Sc8AsP5Se2 (Immm)

This crystal was derived from Sc4As3S (Cmmm) by replacing 83.3% of the As by P in an ordered pattern, then replacing S by Se.

We optimised the atoms and lattice with plane-wave r2SCAN, keeping the symmetry. For comparison we relaxed it with the hybrid HSE06, PBEsol and the machine-learned potential SevenNet-l3i5.

Computing times, on virtual CPUs of a shared AMD EPYC server
Method | k-points | One run
r2SCAN | 6×6×6 | 2.8 min on 1 CPU
PBEsol | 6×6×6 | 1.7 min on 1 CPU
HSE06 | 6×6×6 | 93 s on 12 CPUs
SevenNet-l3i5 | n/a | under 1 s on 1 CPU
One run is the wall time to compute the 16-atom cell from scratch, at fixed geometry with those k-points, plus any analysis of its bands, orbitals and charges, which differs between methods.

The formation energy's elemental references include orthorhombic P. HSE06 tends to make a metal's bands too wide and its moments too large, so a GGA is often nearer to measurement. The density of states is a broadened average over interpolated bands, and can be 20% or more from the value at the Fermi level itself.

The crystal is orthorhombic (Immm). Its primitive cell in extended XYZ format, in Å:
16
Lattice="0 0 7.5895 3.8017 -5.3669 3.7947 3.8017 5.3669 3.7947" pbc="T T T"
Se 0 0 1.897
Se 0 0 5.692
Sc 1.975 0 7.614
Sc 1.975 0 3.77
Sc 5.628 0 7.614
Sc 5.628 0 11.359
Sc 3.802 -2.625 9.487
Sc 3.802 -2.654 5.692
Sc 3.802 2.625 9.487
Sc 3.802 2.654 5.692
P 3.802 0 9.487
P 1.901 2.683 7.589
P 1.901 2.683 3.795
P 1.901 -2.683 7.589
P 1.901 -2.683 3.795
As 3.802 0 5.692

Property | r2SCAN | HSE06 | PBEsol | SevenNet-l3i5
Formation energy (eV/atom) | −1.786 | −1.768 | −1.623 | −1.561
Volume per atom (Å³) | 19.36 | 19.19 | 18.66 | 19.44
Bulk modulus (GPa) | n/a | n/a | n/a | 95
Density of states within 0.4 eV of E_F (states/eV per atom) | 0.25 | 0.21 | 0.25 | n/a

It has no band gap in r2SCAN, and the states at the Fermi level are mainly Sc d. It has none in HSE06 either.

At 0 K, SevenNet-l3i5 finds no imaginary vibration at the zone centre.